ScLuTe3 (Cmc21)

This crystal was derived from ScInTe3 (Cmc21) by replacing In by Lu.

We optimised the atoms and lattice with plane-wave r2SCAN+D3(BJ), keeping the symmetry. For comparison we relaxed it with the hybrid HSE06+D3(BJ) and rVV10.

Computing times, on virtual CPUs of a shared AMD EPYC server
Method | k-points | One run
r2SCAN+D3(BJ) | 7×5×7 | 4.2 min on 2 CPUs
rVV10 | 7×5×7 | 2.2 min on 1 CPU
r2SCAN+rVV10 | 7×5×7 | 87 s on 2 CPUs
CAM-B3LYP | 4×3×4 | 4.1 min on 4 CPUs
HSE06+D3(BJ) | 7×5×7 | 72 s on 16 CPUs
One run is the wall time to compute the 10-atom cell from scratch, at fixed geometry with those k-points, plus any analysis of its bands, orbitals and charges, which differs between methods.

An atom moved by 0.9 Å as the cell relaxed, so its bonds may not be those that it was built with. A machine-learned potential finds that this structure, once disturbed, distorts and gains at least 6 meV per atom. Spin-orbit coupling is left out of the properties listed below, though the crystal holds Te. HSE06+D3(BJ): In tests on layered crystals, this functional made a layer's own lattice about 1% too small, and put the layers about 3% too close.

The crystal is orthorhombic (Cmc21). Its primitive cell in POSCAR format:
ScLuTe3
1.0
4.2099 0 0
0 0 7.2676
2.1049 -10.4133 0
Sc Lu Te
2 2 6
Direct
0.1573 0.5277 0.6854
0.8427 0.0277 0.3146
0.3436 0.5307 0.3127
0.6564 0.0307 0.6873
0.0821 0.2053 0.8358
0.9179 0.7053 0.1642
0.2503 0.8635 0.4994
0.7497 0.3635 0.5006
0.4144 0.1865 0.1711
0.5856 0.6865 0.8289

Method | Band gap (eV) | Formation energy (eV/atom) | Volume per atom (Å³) | Harmonic-mean electron mass (m_e)
r2SCAN+D3(BJ) | 0.93 | −1.454 | 31.86 | n/a
HSE06+D3(BJ) | 0.99 | −1.458 | 29.95 | 0.544
rVV10 | 0.64 | −1.179 | 32.61 | n/a

In r2SCAN+D3(BJ) the gap is nearly direct; the valence edge is mainly Te p; the conduction edge is mainly Sc d and Lu d. CAM-B3LYP typically makes a semiconductor's gap 2.5 eV too wide. The hybrid CAM-B3LYP in a DFT program disagrees on the band gap, giving 3.75 eV.

At 0 K, r2SCAN+D3(BJ) finds no imaginary vibration at the zone centre.